Monoclinic Ti4Ge2Ni3Si3 from first principles

Ti4Ge2Ni3Si3 was built from Ti2GeSi3 (C2; itself made from TiSi2 by substitution) by replacing 50% of the Si by Ni in an ordered pattern.

How was it computed?
We optimised the atoms and lattice with plane-wave PBEsol, keeping the symmetry. For comparison we relaxed it with the machine-learned potential MACE-MPA-0 and r2SCAN.

Computing times, on virtual CPUs of a shared Intel Xeon (Granite Rapids) server
Method | k-points | One run
PBEsol | 6×5×5 | 2.8 min on 1 CPU
r2SCAN | 6×5×5 | 2.3 min on 1 CPU
MACE-MPA-0 | n/a | under 1 s on 1 CPU
One run is the wall time to compute the 12-atom cell from scratch, at fixed geometry with those k-points, plus any analysis of its bands, orbitals and charges, which differs between methods.

A machine-learned potential finds that this structure, once disturbed, distorts and gains at least 65 meV per atom. The density of states is a broadened average over interpolated bands, and can be 20% or more from the value at the Fermi level itself. The properties listed below are for a state with no moment on Ni.

Where are the atoms?
The crystal is monoclinic, C2 (No. 5), with a = 8.856 Å, b = 7.689 Å, c = 4.856 Å, β = 93.9°. Its sites are Si 2b (0, 0.331, 1/2), 4c (0.233, 0.923, 0.197); Ni 2a (0, 0.804, 0), 4c (0.239, 0.621, 0.198); Ti 2b (0, 0.990, 1/2), 2a (0, 0.480, 0), 4c (0.242, 0.263, 0.288); Ge 2b (0, 0.657, 1/2), 2a (0, 0.124, 0).

What does the calculation predict?
Method | Formation energy (eV/atom) | Volume per atom (Å³) | Density of states within 0.4 eV of E_F (states/eV per atom)
PBEsol | −0.436 | 13.75 | 0.78
MACE-MPA-0 | −0.407 | 14.18 | n/a
r2SCAN | −0.342 | 14.04 | 0.72

It has no band gap in PBEsol.

What is known of its stability?
At 0 K, MACE-MPA-0 finds it unstable, with imaginary vibration at the zone centre (down to 88i cm⁻¹).